Computed properties of NaAgF6 (R-3)

The starting structure is a calculated one from the Alexandria database (agm003764131).

r2SCAN: meta-GGA DFT (our DFT code), gave the structure
G0W0@HSE06: many-body GW (VASP), at the r2SCAN geometry
PBEsol: plane-wave DFT (our DFT code), relaxed for itself

Computing times, on virtual CPUs of a shared AMD EPYC server
Method | k-points | One run
r2SCAN (our DFT code) | 6×6×6 | 24 s on 1 CPU
PBEsol (our DFT code) | 6×6×6 | 19 s on 1 CPU
r2SCAN+rVV10 (VASP) | 6×6×6 | not given
v2-sregTM (VASP) | 6×6×6 | not given
M05-2X (VASP) | 3×3×3 | not given
HSE06 (VASP) | 3×3×3 | not given
G0W0@HSE06 (VASP) | 2×2×2 | not given
evGW@r2SCAN (VASP) | 2×2×2 | not given
G0W0+BSE (VASP) | 5×5×5 | not given
One run is the wall time to compute the 8-atom cell from scratch, at fixed geometry with those k-points, plus any analysis of its bands, orbitals and charges, which differs between methods. The time of a method with +BSE in its name includes its semilocal bands and screening, but not the run whose gap it borrows.

The G0W0@HSE06 gap is rough, as its basis and k-mesh aren't fully converged.

The crystal is trigonal (R-3). Its primitive cell in extended XYZ format, in Å:
8
Lattice="-1.4792 -4.8779 -2.5621 2.9584 -4.8779 0 -1.4792 -4.8779 2.5621" pbc="T T T"
F -0.098 -8.42 1.532
F 0.098 -6.214 -1.532
F 1.376 -8.42 -0.681
F -1.376 -6.214 0.681
F -1.278 -8.42 -0.851
F 1.278 -6.214 0.851
Na 0 0 0
Ag 0 -7.317 0

At 0 K, r2SCAN finds no imaginary vibration at the zone centre.

Property | r2SCAN | G0W0@HSE06 | PBEsol
Band gap (eV) | 2.08 | 6.07 | 1.68
Formation energy (eV/atom) | −1.436 | n/a | −1.307
Volume per atom (Å³) | 13.86 | n/a | 14.60
Mean static permittivity | 4.1 | n/a | 4.5
Bulk modulus (GPa) | n/a | n/a | 11
Long-wavelength refractive index | 1.65 | n/a | 1.66

In r2SCAN the gap is direct; the valence edge is mainly F p; the conduction edge is mainly F p and Ag d. In VASP, PBEsol gives a volume per atom of 14.13 Å³ (while in our DFT code it gives 14.60 Å³). evGW@r2SCAN tends to overestimate gaps. The self-consistent evGW@r2SCAN in the program VASP gives a band gap of 6.78 eV. Local-orbital LDA in the program SIESTA disagrees on the volume per atom, giving 12.30 Å³. Excitons were added by the Bethe-Salpeter equation (G0W0+BSE, in VASP), on r2SCAN bands moved rigidly to the gap of G0W0@HSE06. In tests, such excitons' binding energies lay 10 to 90% above those of published calculations. The ions are held still. In a polar crystal their screening weakens the real binding, at times severalfold if it is well under 1 eV. Too narrow a borrowed gap puts the excitons too low by as much, and an index too high. In G0W0+BSE, the lowest direct exciton's binding energy is 3.80 eV and the lowest bright exciton's energy is 4.20 eV. The binding energy counts from the smallest direct gap, and that exciton is dark or weak.